Monoclinic NaLiSn4As4 from first principles

This crystal was modelled from NaSn2As2 (R-3m) by replacing 50% of the Na by Li in an ordered pattern.

Method
We optimised the atoms and lattice with plane-wave PBE, keeping the symmetry. For comparison we relaxed it with the machine-learned potential PET-MAD-S 1.6 and r2SCAN.

Computing times, on virtual CPUs of a shared Intel Xeon (Granite Rapids) server
Method | k-points | One run
PBE | 11×7×5 | 3.3 min on 2 CPUs
r2SCAN | 11×7×5 | 2.1 min on 2 CPUs
PET-MAD-S 1.6 | n/a | under 1 s on 1 CPU
One run is the wall time to compute the 10-atom cell from scratch, at fixed geometry with those k-points, plus any analysis of its bands, orbitals and charges, which differs between methods.

The density of states is a broadened average over interpolated bands, and can be 20% or more from the value at the Fermi level itself.

Structure
The crystal is monoclinic (P2/m). Its primitive cell in JSON:
{"lattice_angstrom": [[-2.0158, -3.4914, 0.0], [-6.1107, 3.528, -0.0783], [1.948, -1.1247, -8.9849]], "species": ["Li", "Na", "As", "As", "As", "As", "Sn", "Sn", "Sn", "Sn"], "fractional": [[0.0, 0.0, 0.0], [0.5, 0.5, 0.0], [0.5, 0.0919, 0.7981], [0.0, 0.6079, 0.7871], [0.5, 0.9081, 0.2019], [0.0, 0.3921, 0.2129], [0.0, 0.7778, 0.3531], [0.5, 0.2785, 0.3694], [0.0, 0.2222, 0.6469], [0.5, 0.7215, 0.6306]]}

Stability
At 0 K, PBE finds no imaginary vibration at the zone centre. Its PBE energy of mixing from NaSn2As2 and LiSn2As2 in the R-3m structure is +7 meV/atom.

Properties
Property | PBE | PET-MAD-S 1.6 | r2SCAN
Formation energy (eV/atom) | −0.247 | −0.283 | n/a
Volume per atom (Å³) | 25.63 | 24.66 | 25.08
Bulk modulus (GPa) | 33 | 37 | n/a
Density of states within 0.4 eV of E_F (states/eV per atom) | 0.30 | n/a | 0.23

It has no band gap in PBE, and the states at the Fermi level are mainly As p and Sn p.